Cubic MgAu2Ga from first principles

This crystal was built from MgPd2Ga (Fm-3m) by replacing Pd by Au.

Structure relaxed by r2SCAN in our DFT code. Relaxed separately: the hybrid HSE06 (our DFT code), PBEsol (our DFT code) and the machine-learned potential PET-OMat-S.

Computing times, on virtual CPUs of a shared AMD EPYC server
Method | k-points | One run
r2SCAN (our DFT code) | 10×10×10 | 28 s on 1 CPU
r2SCAN (VASP) | 10×10×10 | not given
PBEsol (our DFT code) | 10×10×10 | 16 s on 1 CPU
r2SCAN+SOC (VASP) | 10×10×10 | not given
MS1 (VASP) | 10×10×10 | not given
LAK (VASP) | 10×10×10 | not given
HSE06 (our DFT code) | 8×8×8 | 21 s on 4 CPUs
PET-OMat-S | n/a | under 1 s on 1 CPU
One run is the wall time to compute the 4-atom cell from scratch, at fixed geometry with those k-points, plus any analysis of its bands, orbitals and charges, which differs between methods.

The Fermi velocity is from interpolated bands, which at times puts it 10 to 20% too low. HSE06 tends to make a metal's bands too wide and its moments too large, so a GGA is often nearer to measurement. The density of states is a broadened average over interpolated bands, and can be 20% or more from the value at the Fermi level itself.

Property | r2SCAN | HSE06 | PBEsol | PET-OMat-S
Formation energy (eV/atom) | −0.362 | −0.388 | −0.392 | −0.393
Volume per atom (Å³) | 17.01 | 17.14 | 16.78 | 17.71
Bulk modulus (GPa) | n/a | 95 | 103 | 81
Density of states at E_F (states/eV per atom) | 0.27 | 0.23 | 0.29 | n/a
Shear modulus (GPa) | n/a | 14 | 12 | 9
Highest phonon at Γ (cm⁻¹) | n/a | 229 | 236 | 213
Mean Fermi velocity (10⁵ m/s) | 11.8 | 13.7 | 10.9 | n/a

It has no band gap in r2SCAN. It has none in HSE06 either.

A sample of this composition has been made, with a cell that fits P63/mmc (Smetana et al., 2014).

At 0 K, r2SCAN finds almost no stiffness against one strain, though PBEsol finds no imaginary vibration at the zone centre.

{"space_group": "Fm-3m (No. 225)", "abc_angstrom": [6.48, 6.48, 6.48], "angles": [90, 90, 90], "sites": [["Mg", "4a", 0, 0, 0], ["Ga", "4b", 0, 0, 0.5], ["Au", "8c", 0.25, 0.25, 0.25]]}